Monoclinic Sr2GeNAs from first principles

The starting structure is a calculated one from the Alexandria database (agm005000747).

The geometry is from HSE06 (VASP, 520 eV cutoff) under symmetry constraints. Single-point runs followed with mBEEF (VASP). Values from r2SCAN (VASP) and the machine-learned potential PET-MAD-S 1.6 follow a separate relaxation.

Computing times, on virtual CPUs of a shared Intel Xeon server
Method | k-points | One run
HSE06 (VASP) | 3×4×2 | 9.9 min on 16 CPUs
r2SCAN (VASP) | 4×6×3 | 5 min on 2 CPUs
mBEEF (VASP) | 4×6×3 | 6.3 min on 2 CPUs
PET-MAD-S 1.6 | n/a | under 1 s on 1 CPU
One run is the wall time to compute the 10-atom cell from scratch, at fixed geometry with those k-points, plus any analysis of its bands, orbitals and charges, which differs between methods. Semilocal runs correct the energies, forces and stresses of HSE06 (VASP) for a coarse k-mesh, and a single run's time leaves them out.

mBEEF is a meta-GGA that was fitted to molecules, solids and adsorption together. mBEEF typically makes a semiconductor's gap 0.5 eV too narrow. The HSE06 k-mesh is coarse, which can put its gap about 0.05 eV off.

The crystal is monoclinic (P21/m). Its primitive cell in POSCAR format:
Sr2GeNAs
1.0
6.7013 0 -0.0337
0 3.9679 0
-2.9242 0 8.8807
N Ge As Sr
2 2 2 4
Direct
0.8223 0.75 0.3153
0.1777 0.25 0.6847
0.5444 0.75 0.3104
0.4556 0.25 0.6896
0.6814 0.75 0.8344
0.3186 0.25 0.1656
0.2015 0.75 0.4505
0.7985 0.25 0.5495
0.2107 0.75 0.8737
0.7893 0.25 0.1263

Ge has 2 As at 2.60 and 1 N at 1.85 Å.

Property | HSE06 | r2SCAN | PET-MAD-S 1.6 | mBEEF
Band gap (eV) | 0.58 | 0.32 | n/a | 0.38
Formation energy (eV/atom) | −0.776 | −0.899 | −0.896 | n/a
Volume per atom (Å³) | 23.57 | 23.66 | 23.39 | n/a
Bulk modulus (GPa) | n/a | n/a | 53 | n/a
Harmonic-mean electron mass (m_e) | n/a | 0.265 | n/a | 0.252
Harmonic-mean hole mass (m_e) | n/a | 0.51 | n/a | 0.55

In HSE06 the gap is indirect. Local-orbital LDA in the program SIESTA disagrees on the band gap, giving 0.06 eV. PBEsol in the program VASP disagrees on the band gap, giving 0.07 eV.

At 0 K, PBEsol in the program VASP finds no imaginary vibration at the zone centre.